Relaxed structures: Ba2AuP

In Ba2AuP, every Ba atom was replaced by Ca or Sr. Each began in the structure of Ba2AuP, and the atoms and the lattice relaxed within its symmetry.

Ba2AuP (Fm-3m), relaxed in PBEsol (Quantum ESPRESSO):
{"group": "Fm-3m", "cell": {"a": 7.761}, "sites": [["Au", "4a", 0, 0, 0], ["Ba", "8c", 0.25, 0.25, 0.25], ["P", "4b", 0, 0, 0.5]]}

Ba2AuP (Fm-3m), relaxed in SOGGA11 (VASP):
{"group": "Fm-3m", "cell": {"a": 7.942}, "sites": [["Au", "4a", 0, 0, 0], ["Ba", "8c", 0.25, 0.25, 0.25], ["P", "4b", 0, 0, 0.5]]}

Ba2AuP (Fm-3m), relaxed in r2SCAN+D3(BJ) (VASP):
{"group": "Fm-3m", "cell": {"a": 7.818}, "sites": [["Au", "4a", 0, 0, 0], ["Ba", "8c", 0.25, 0.25, 0.25], ["P", "4b", 0, 0, 0.5]]}

Ca2AuP (Fm-3m), relaxed in SOGGA11 (VASP):
{"group": "Fm-3m", "cell": {"a": 7.257}, "sites": [["Au", "4a", 0, 0, 0], ["Ca", "8c", 0.25, 0.25, 0.25], ["P", "4b", 0, 0, 0.5]]}

Ca2AuP (Fm-3m), relaxed in r2SCAN+D3(BJ) (VASP):
{"group": "Fm-3m", "cell": {"a": 7.077}, "sites": [["Au", "4a", 0, 0, 0], ["Ca", "8c", 0.25, 0.25, 0.25], ["P", "4b", 0, 0, 0.5]]}

Sr2AuP (Fm-3m), relaxed in SOGGA11 (VASP):
{"group": "Fm-3m", "cell": {"a": 7.667}, "sites": [["Au", "4a", 0, 0, 0], ["P", "4b", 0, 0, 0.5], ["Sr", "8c", 0.25, 0.25, 0.25]]}

Sr2AuP (Fm-3m), relaxed in r2SCAN+D3(BJ) (VASP):
{"group": "Fm-3m", "cell": {"a": 7.462}, "sites": [["Au", "4a", 0, 0, 0], ["P", "4b", 0, 0, 0.5], ["Sr", "8c", 0.25, 0.25, 0.25]]}

Ca2AuP (Fm-3m), held on the lattice of Ba2AuP, relaxed in r2SCAN (VASP):
{"group": "Fm-3m", "cell": {"a": 7.877}, "sites": [["Au", "4a", 0, 0, 0], ["Ca", "8c", 0.25, 0.25, 0.25], ["P", "4b", 0, 0, 0.5]]}

Ca2AuP (Fm-3m), held on the lattice of Ba2AuP, relaxed in PBEsol (Quantum ESPRESSO):
{"group": "Fm-3m", "cell": {"a": 7.761}, "sites": [["Au", "4a", 0, 0, 0], ["Ca", "8c", 0.25, 0.25, 0.25], ["P", "4b", 0, 0, 0.5]]}

Ca2AuP (Fm-3m), held on the lattice of Ba2AuP, relaxed in SOGGA11 (VASP):
{"group": "Fm-3m", "cell": {"a": 7.942}, "sites": [["Au", "4a", 0, 0, 0], ["Ca", "8c", 0.25, 0.25, 0.25], ["P", "4b", 0, 0, 0.5]]}

Ca2AuP (Fm-3m), held on the lattice of Ba2AuP, relaxed in r2SCAN+D3(BJ) (VASP):
{"group": "Fm-3m", "cell": {"a": 7.818}, "sites": [["Au", "4a", 0, 0, 0], ["Ca", "8c", 0.25, 0.25, 0.25], ["P", "4b", 0, 0, 0.5]]}
